CrIr2 (Fmmm)

CrIr2 was derived from CrRh2 (P63/mmc) by replacing Rh by Au, then replacing Au by Ir.

Structure relaxed by r2SCAN in our DFT code. Relaxed separately: the hybrid HSE06 (our DFT code), PBEsol (our DFT code) and LDA (VASP).

Computing times, on virtual CPUs of a shared AMD EPYC server
Method | k-points | One run
r2SCAN (our DFT code) | 10×10×9 | 89 s on 1 CPU
r2SCAN (VASP) | 10×10×9 | not given
PBEsol (our DFT code) | 10×10×9 | 53 s on 1 CPU
LDA (VASP) | 10×10×9 | not given
r2SCAN (our DFT code, second run) | 10×10×9 | 66 s on 1 CPU
MS-B86bl (VASP) | 10×10×9 | not given
HSE06 (our DFT code) | 8×8×7 | 1.7 min on 6 CPUs
RPA@PBEsol (VASP) | n/a | not given
PBEsol+DMFT (w2dynamics) | 16×16×16 | not given
One run is the wall time to compute the 6-atom cell from scratch, at fixed geometry with those k-points, plus any analysis of its bands, orbitals and charges, which differs between methods. The RPA's time for a cell covers about twenty starts of its program, on the primitive cell and several k-meshes, which count as one run. DMFT's k-points and times are for primitive cells, which can have fewer atoms, and one run covers its bands and all the iterations of its loop.

To within 0.02 Å, the relaxed crystal has the higher symmetry I4/mmm. In a test of crystals so near a higher symmetry, about one in twenty had stopped over 1 meV per atom short of its minimum. The properties listed below are for a state with no moment on Cr. HSE06 tends to make a metal's bands too wide and its moments too large, so a GGA is often nearer to measurement. The density of states is a broadened average over interpolated bands, and can be 20% or more from the value at the Fermi level itself.

The crystal is orthorhombic (Fmmm). Its 6-atom cell in extended XYZ format, in Å:
6
Lattice="5.5571 -1.6417 0.9478 -5.5571 -1.6417 0.9478 0 -1.8944 -3.2813" pbc="T T T"
Cr 2.779 -2.115 0.128
Cr -2.779 -3.063 -1.513
Ir 4.531 -3.063 -1.513
Ir 1.026 -3.063 -1.513
Ir -1.026 -2.115 0.128
Ir -4.531 -2.115 0.128

At 0 K, r2SCAN finds no imaginary vibration at the zone centre. The RPA's numerical error is about 5 meV per atom in a crystal with a clear gap and 15 in one without (40 in a magnetic metal), or at times three times that, so it doesn't resolve smaller differences. Its formation energies count from magnetic elements whose own energies can be 0.1 to 0.2 eV per atom off. In RPA@PBEsol (VASP), at the r2SCAN geometry and so with some strain energy, this crystal's formation energy from the elements is −0.179 eV/atom.

Property | r2SCAN | HSE06 | PBEsol | LDA
Formation energy (eV/atom) | −0.069 | 0.243 | −0.160 | −0.156
Volume per atom (Å³) | 13.30 | 13.09 | 13.15 | 13.00
Bulk modulus (GPa) | n/a | n/a | 352 | n/a
Density of states within 0.4 eV of E_F (states/eV per atom) | 0.91 | 0.65 | 0.96 | 0.95
Shear modulus (GPa) | n/a | n/a | 204 | n/a
Debye temperature from elasticity (K) | n/a | n/a | 467 | n/a

It has no band gap in r2SCAN, and the states at the Fermi level are mainly Ir d and Cr d. It has none in HSE06 either. The machine-learned potential PET-OMat-S has no result, as it relaxes the parent to another structure. Dynamical mean-field theory (PBEsol+DMFT in w2dynamics; U = 4.5 eV and J = 0.7 eV on Cr d) describes the paramagnet at 600 K. Such results depend on U and J. The paramagnet is a Fermi liquid. It has a mass enhancement of 1.2 and no large unscreened d moment.